Relaxed structures: LaYW2N6

In LaYW2N6, every W atom was replaced by Mo or Te. Each began in the structure of LaYW2N6, and the atoms and the lattice relaxed within its symmetry.

LaYMo2N6 (Amm2), relaxed in PBEsol:
{"group": "Amm2", "cell": {"a": 6.098, "b": 3.477, "c": 13.248}, "sites": [["La", "2a", 0, 0, 0.819], ["Mo", "2a", 0, 0, 0.5728], ["Mo", "2b", 0.5, 0, 0.4286], ["N", "2a", 0, 0, 0.0092], ["N", "2b", 0.5, 0, 0.9948], ["N", "4c", 0.2327, 0, 0.6582], ["N", "4c", 0.2798, 0, 0.3381], ["Y", "2b", 0.5, 0, 0.183]]}

LaYTe2N6 (Amm2), relaxed in PBEsol:
{"group": "Amm2", "cell": {"a": 6.242, "b": 3.483, "c": 13.849}, "sites": [["La", "2b", 0.5, 0, 0.1872], ["N", "2a", 0, 0, 0.9909], ["N", "2b", 0.5, 0, 0.0032], ["N", "4c", 0.2276, 0, 0.6626], ["N", "4c", 0.2558, 0, 0.3412], ["Te", "2a", 0, 0, 0.57], ["Te", "2b", 0.5, 0, 0.4267], ["Y", "2a", 0, 0, 0.8143]]}
